Crystal record: Hf4ZrFe5 (P4/mmm)

The starting structure is a calculated one from the Alexandria database (agm003650773).

Method
We optimised the atoms and lattice with plane-wave PBEsol in VASP, keeping the symmetry. We then ran the hybrid HSE06 (VASP) and r2SCAN (VASP) on the result. For comparison we relaxed it with the machine-learned potential MACE-MPA-0.

Computing times, on virtual CPUs of a shared AMD EPYC server
Method | k-points | One run
PBEsol (VASP) | 11×11×2 | 2 min on 2 CPUs
r2SCAN (VASP) | 11×11×2 | 10 min on 1 CPU
TM (VASP) | 11×11×2 | 8.7 min on 1 CPU
SCAN+rVV10 (VASP) | 11×11×2 | 7.9 min on 2 CPUs
HSE06 (VASP) | 10×10×2 | 32 min on 16 CPUs
MACE-MPA-0 | n/a | under 1 s on 1 CPU
One run is the wall time to compute the 10-atom cell from scratch, at fixed geometry with those k-points, plus any analysis of its bands, orbitals and charges, which differs between methods. HSE06 (VASP) takes its exact exchange from every second k-point along each axis.

The properties listed below are for a state with no moment on Fe. HSE06 tends to make a metal's bands too wide and its moments too large, so a GGA is often nearer to measurement. The density of states is a broadened average over interpolated bands, and can be 20% or more from the value at the Fermi level itself.

Structure
The crystal is tetragonal (P4/mmm). Its primitive cell in extended XYZ format, in Å:
10
Lattice="3.0998 0 0 0 3.0998 0 0 0 15.4734" pbc="T T T"
Fe 1.55 1.55 7.737
Fe 1.55 1.55 1.575
Fe 1.55 1.55 13.898
Fe 1.55 1.55 4.655
Fe 1.55 1.55 10.818
Zr 0 0 0
Hf 0 0 3.108
Hf 0 0 12.366
Hf 0 0 6.194
Hf 0 0 9.28

Properties
Property | Method and value
Formation energy (eV/atom) | PBEsol gives −0.349, MACE-MPA-0 gives −0.290
Volume per atom (Å³) | PBEsol gives 14.87, MACE-MPA-0 gives 15.51
Bulk modulus (GPa) | MACE-MPA-0 gives 145
Density of states at E_F (states/eV per atom) | PBEsol gives 0.49, HSE06 gives 0.11, r2SCAN gives 0.26

It has no band gap in PBEsol, and the states at the Fermi level are mainly Fe d. It has none in HSE06 either.

Stability
At 0 K, MACE-MPA-0 finds no imaginary vibration in a supercell of 40 atoms.